Relaxed structures: VMoMnFeAl

One point defect at a time was put into VMoMnFeAl: V-on-Al antisite; Mn vacancy. The perfect cell has 35 atoms. Its lattice was held, and the atoms relaxed.

VMoMnFeAl (R3m), relaxed in r2SCAN+rVV10:
{"group": "R3m", "cell": {"a": 4.068, "c": 12.92}, "sites": [["Al", "3a", 0, 0, 0.7903], ["Fe", "3a", 0, 0, 0.1912], ["Mn", "3a", 0, 0, 0.3878], ["Mo", "3a", 0, 0, 0.5838], ["V", "3a", 0, 0, 0.0007]]}

A neutral V-on-Al antisite in VMoMnFeAl (R3m), 35-atom cell, relaxed in r2SCAN:
{"group": "R3", "cell": {"a": 10.787, "c": 12.95}, "sites": [["Al", "9b", 0.0478, 0.2387, 0.8757], ["Al", "9b", 0.1422, 0.7146, 0.2101], ["Fe", "3a", 0, 0, 0.8092], ["Fe", "9b", 0.0472, 0.2371, 0.4752], ["Fe", "9b", 0.1468, 0.7138, 0.8106], ["Mn", "3a", 0, 0, 0.6122], ["Mn", "9b", 0.0465, 0.2308, 0.2756], ["Mn", "9b", 0.1429, 0.7137, 0.6128], ["Mo", "3a", 0, 0, 0.4159], ["Mo", "9b", 0.0477, 0.24, 0.0816], ["Mo", "9b", 0.1435, 0.7145, 0.4164], ["V", "3a", 0, 0, 0.0007], ["V", "3a", 0, 0, 0.2136], ["V", "9b", 0.0478, 0.237, 0.6654], ["V", "9b", 0.1402, 0.7147, 0.0009]]}

A neutral V-on-Al antisite in VMoMnFeAl (R3m), 35-atom cell, relaxed in PBEsol:
{"group": "R3", "cell": {"a": 10.735, "c": 12.901}, "sites": [["Al", "9b", 0.0476, 0.2386, 0.8753], ["Al", "9b", 0.1421, 0.7144, 0.2097], ["Fe", "3a", 0, 0, 0.8091], ["Fe", "9b", 0.0472, 0.2371, 0.475], ["Fe", "9b", 0.1468, 0.7139, 0.8106], ["Mn", "3a", 0, 0, 0.6125], ["Mn", "9b", 0.0466, 0.2308, 0.2759], ["Mn", "9b", 0.1431, 0.7137, 0.6133], ["Mo", "3a", 0, 0, 0.4147], ["Mo", "9b", 0.0476, 0.2398, 0.081], ["Mo", "9b", 0.1432, 0.7142, 0.4157], ["V", "3a", 0, 0, 0.0022], ["V", "3a", 0, 0, 0.2134], ["V", "9b", 0.0474, 0.237, 0.666], ["V", "9b", 0.1404, 0.7146, 0.0015]]}

A neutral V-on-Al antisite in VMoMnFeAl (R3m), 35-atom cell, relaxed in r2SCAN+rVV10:
{"group": "R3", "cell": {"a": 10.764, "c": 12.92}, "sites": [["Al", "9b", 0.0479, 0.8088, 0.4567], ["Al", "9b", 0.1424, 0.428, 0.791], ["Fe", "3a", 0, 0, 0.1908], ["Fe", "9b", 0.0471, 0.8134, 0.8561], ["Fe", "9b", 0.1434, 0.4295, 0.1915], ["Mn", "3a", 0, 0, 0.3878], ["Mn", "9b", 0.0471, 0.8096, 0.0539], ["Mn", "9b", 0.1489, 0.4357, 0.391], ["Mo", "3a", 0, 0, 0.5842], ["Mo", "9b", 0.0478, 0.8101, 0.2503], ["Mo", "9b", 0.141, 0.4267, 0.5851], ["V", "3a", 0, 0, 0.7865], ["V", "3a", 0, 0, 0.9991], ["V", "9b", 0.048, 0.8069, 0.6657], ["V", "9b", 0.144, 0.4296, 0.0012]]}

A neutral Mn vacancy in VMoMnFeAl (R3m), 35-atom cell, relaxed in r2SCAN:
{"group": "R3", "cell": {"a": 10.787, "c": 12.95}, "sites": [["Al", "3a", 0, 0, 0.2122], ["Al", "9b", 0.0483, 0.2375, 0.8758], ["Al", "9b", 0.1465, 0.7142, 0.211], ["Fe", "3a", 0, 0, 0.8034], ["Fe", "9b", 0.0477, 0.2406, 0.4739], ["Fe", "9b", 0.1424, 0.712, 0.8102], ["Mn", "9b", 0.0484, 0.2399, 0.2788], ["Mn", "9b", 0.1405, 0.7147, 0.6134], ["Mo", "3a", 0, 0, 0.4229], ["Mo", "9b", 0.0451, 0.2372, 0.0829], ["Mo", "9b", 0.1427, 0.7141, 0.4178], ["V", "3a", 0, 0, 0.9968], ["V", "9b", 0.0471, 0.2346, 0.6611], ["V", "9b", 0.1442, 0.7148, 0.0005]]}

A neutral Mn vacancy in VMoMnFeAl (R3m), 35-atom cell, relaxed in PBEsol:
{"group": "R3", "cell": {"a": 10.735, "c": 12.901}, "sites": [["Al", "3a", 0, 0, 0.2115], ["Al", "9b", 0.0483, 0.2371, 0.8755], ["Al", "9b", 0.148, 0.7137, 0.2109], ["Fe", "3a", 0, 0, 0.8026], ["Fe", "9b", 0.0478, 0.2409, 0.4733], ["Fe", "9b", 0.1418, 0.7115, 0.8103], ["Mn", "9b", 0.0486, 0.2405, 0.2792], ["Mn", "9b", 0.14, 0.7149, 0.6142], ["Mo", "3a", 0, 0, 0.4212], ["Mo", "9b", 0.0448, 0.2371, 0.0821], ["Mo", "9b", 0.1425, 0.7141, 0.4169], ["V", "3a", 0, 0, 0.9975], ["V", "9b", 0.0468, 0.2339, 0.6624], ["V", "9b", 0.1442, 0.7149, 0.0014]]}

A neutral Mn vacancy in VMoMnFeAl (R3m), 35-atom cell, relaxed in r2SCAN+rVV10:
{"group": "R3", "cell": {"a": 10.764, "c": 12.92}, "sites": [["Al", "3a", 0, 0, 0.7879], ["Al", "9b", 0.0475, 0.8132, 0.4557], ["Al", "9b", 0.1441, 0.4292, 0.7909], ["Fe", "3a", 0, 0, 0.1966], ["Fe", "9b", 0.0453, 0.809, 0.8565], ["Fe", "9b", 0.1405, 0.426, 0.1928], ["Mn", "9b", 0.0479, 0.8071, 0.0532], ["Mn", "9b", 0.1419, 0.4268, 0.3878], ["Mo", "3a", 0, 0, 0.5771], ["Mo", "9b", 0.0474, 0.8094, 0.249], ["Mo", "9b", 0.1413, 0.4295, 0.5838], ["V", "3a", 0, 0, 0.0031], ["V", "9b", 0.0481, 0.8109, 0.6661], ["V", "9b", 0.1461, 0.4324, 0.0055]]}
